Relaxed structures: LaYAl2

One point defect at a time was put into LaYAl2: Y vacancy; Y-on-La antisite; B interstitial. The perfect cell has 32 atoms. Its lattice was held, and the atoms relaxed.

LaYAl2 (Fm-3m), relaxed in r2SCAN+SOC:
{"group": "Fm-3m", "cell": {"a": 7.415}, "sites": [["Al", "8c", 0.25, 0.25, 0.25], ["La", "4a", 0, 0, 0], ["Y", "4b", 0, 0, 0.5]]}

A neutral Y vacancy in LaYAl2 (Fm-3m), 32-atom cell, relaxed in r2SCAN:
{"group": "Fm-3m", "cell": {"a": 14.83}, "sites": [["Al", "32f", 0.1242, 0.1242, 0.1242], ["Al", "32f", 0.1243, 0.1243, 0.3757], ["La", "8c", 0.25, 0.25, 0.25], ["La", "24e", 0, 0, 0.2564], ["Y", "4a", 0, 0, 0], ["Y", "24d", 0, 0.25, 0.25]]}

A neutral Y vacancy in LaYAl2 (Fm-3m), 32-atom cell, relaxed in PBEsol:
{"group": "Fm-3m", "cell": {"a": 14.64}, "sites": [["Al", "32f", 0.1233, 0.1233, 0.3767], ["Al", "32f", 0.1243, 0.1243, 0.1243], ["La", "8c", 0.25, 0.25, 0.25], ["La", "24e", 0, 0, 0.2552], ["Y", "4a", 0, 0, 0], ["Y", "24d", 0, 0.25, 0.25]]}

A neutral Y vacancy in LaYAl2 (Fm-3m), 32-atom cell, relaxed in r2SCAN+SOC:
{"group": "Fm-3m", "cell": {"a": 14.83}, "sites": [["Al", "32f", 0.1242, 0.1242, 0.1242], ["Al", "32f", 0.1243, 0.1243, 0.3757], ["La", "8c", 0.25, 0.25, 0.25], ["La", "24e", 0, 0, 0.2565], ["Y", "4a", 0, 0, 0], ["Y", "24d", 0, 0.25, 0.25]]}

A neutral Y-on-La antisite in LaYAl2 (Fm-3m), 32-atom cell, relaxed in r2SCAN:
{"group": "Fm-3m", "cell": {"a": 14.83}, "sites": [["Al", "32f", 0.122, 0.122, 0.122], ["Al", "32f", 0.1247, 0.1247, 0.3753], ["La", "4b", 0, 0, 0.5], ["La", "24d", 0, 0.25, 0.25], ["Y", "4a", 0, 0, 0], ["Y", "8c", 0.25, 0.25, 0.25], ["Y", "24e", 0, 0, 0.2496]]}

A neutral Y-on-La antisite in LaYAl2 (Fm-3m), 32-atom cell, relaxed in PBEsol:
{"group": "Fm-3m", "cell": {"a": 14.64}, "sites": [["Al", "32f", 0.1223, 0.1223, 0.1223], ["Al", "32f", 0.1247, 0.1247, 0.3753], ["La", "4b", 0, 0, 0.5], ["La", "24d", 0, 0.25, 0.25], ["Y", "4a", 0, 0, 0], ["Y", "8c", 0.25, 0.25, 0.25], ["Y", "24e", 0, 0, 0.2497]]}

A neutral Y-on-La antisite in LaYAl2 (Fm-3m), 32-atom cell, relaxed in r2SCAN+SOC:
{"group": "Fm-3m", "cell": {"a": 14.83}, "sites": [["Al", "32f", 0.122, 0.122, 0.122], ["Al", "32f", 0.1247, 0.1247, 0.3753], ["La", "4b", 0, 0, 0.5], ["La", "24d", 0, 0.25, 0.25], ["Y", "4a", 0, 0, 0], ["Y", "8c", 0.25, 0.25, 0.25], ["Y", "24e", 0, 0, 0.2496]]}

A neutral B interstitial in LaYAl2 (Fm-3m), 32-atom cell, relaxed in r2SCAN:
33
Lattice="0 7.415 7.415 7.415 0 7.415 7.415 7.415 0" pbc="T T T"
Al 1.895 1.854 1.826
Al 5.585 5.549 1.847
La 3.707 7.4 3.698
Y 7.422 7.429 3.661
Y 3.707 3.78 3.755
Al 5.595 1.877 5.521
Al 1.687 5.561 5.533
B 3.707 5.562 5.534
Al 5.728 5.561 5.533
Al 9.274 5.561 5.534
Al 5.595 9.246 5.545
Al 9.235 9.292 5.521
Y 3.707 7.344 7.312
La 3.707 3.722 7.368
Y 7.422 3.693 7.405
La 7.453 7.447 7.423
Y 11.122 7.413 7.381
La 14.792 7.447 7.423
Y 7.408 11.108 7.405
Al 5.585 5.573 9.218
Al 5.52 9.269 9.241
Al 9.325 9.269 9.241
Al 12.92 9.269 9.241
Al 9.245 12.988 9.218
Al 9.245 5.549 9.262
La 3.707 7.428 11.085
Y 7.408 7.429 11.076
La 7.453 11.09 11.058
Y 11.122 11.124 11.1
La 14.792 11.091 11.058
Al 12.971 12.976 12.948
Al 9.235 9.246 12.959
La 11.122 11.108 14.811

A neutral B interstitial in LaYAl2 (Fm-3m), 32-atom cell, relaxed in PBEsol:
33
Lattice="0 7.3199 7.3199 7.3199 0 7.3199 7.3199 7.3199 0" pbc="T T T"
Al 1.891 1.83 1.803
Al 5.508 5.478 1.821
La 3.66 7.307 3.649
Y 7.329 7.344 3.604
Y 3.66 3.723 3.699
Al 5.519 1.849 5.451
Al 1.632 5.49 5.462
B 3.66 5.49 5.463
Al 5.688 5.49 5.462
Al 9.132 5.49 5.462
Al 5.519 9.13 5.473
Al 9.121 9.169 5.451
Y 3.66 7.257 7.226
Y 7.329 3.635 7.32
La 3.66 3.672 7.275
Y 10.98 7.311 7.279
La 7.357 7.359 7.335
La 14.603 7.359 7.335
Y 7.311 10.955 7.32
Al 5.508 5.501 9.103
Al 9.132 5.478 9.141
Al 9.219 9.15 9.122
Al 12.741 9.15 9.122
Al 5.428 9.15 9.122
Al 9.132 12.821 9.103
Y 7.311 7.344 10.924
La 7.357 10.941 10.909
La 14.603 10.941 10.909
La 3.66 7.321 10.955
Y 10.98 10.989 10.965
Al 9.121 9.13 12.793
Al 12.828 12.81 12.782
La 10.98 10.978 14.609

A neutral B interstitial in LaYAl2 (Fm-3m), 32-atom cell, relaxed in r2SCAN+SOC:
33
Lattice="0 7.4148 7.4148 7.4148 0 7.4148 7.4148 7.4148 0" pbc="T T T"
Al 1.894 1.854 1.826
Al 5.586 5.549 1.848
La 3.707 7.4 3.697
Y 7.423 7.429 3.662
Y 3.707 3.779 3.754
Al 5.594 1.877 5.521
Al 1.687 5.561 5.533
B 3.707 5.561 5.533
Al 5.728 5.561 5.533
Al 9.275 5.561 5.533
Al 5.594 9.246 5.545
Al 9.236 9.291 5.521
Y 3.707 7.343 7.312
La 3.707 3.722 7.369
Y 7.423 3.693 7.404
La 7.453 7.447 7.422
Y 11.122 7.413 7.382
La 14.791 7.447 7.422
Y 7.407 11.108 7.404
Al 5.586 5.573 9.218
Al 5.521 9.268 9.241
Al 9.323 9.268 9.241
Al 12.921 9.268 9.241
Al 9.244 12.988 9.218
Al 9.244 5.549 9.262
La 3.707 7.429 11.083
Y 7.407 7.429 11.077
La 7.453 11.09 11.059
Y 11.122 11.124 11.099
La 14.792 11.09 11.059
Al 12.969 12.976 12.948
Al 9.236 9.246 12.959
La 11.122 11.108 14.812
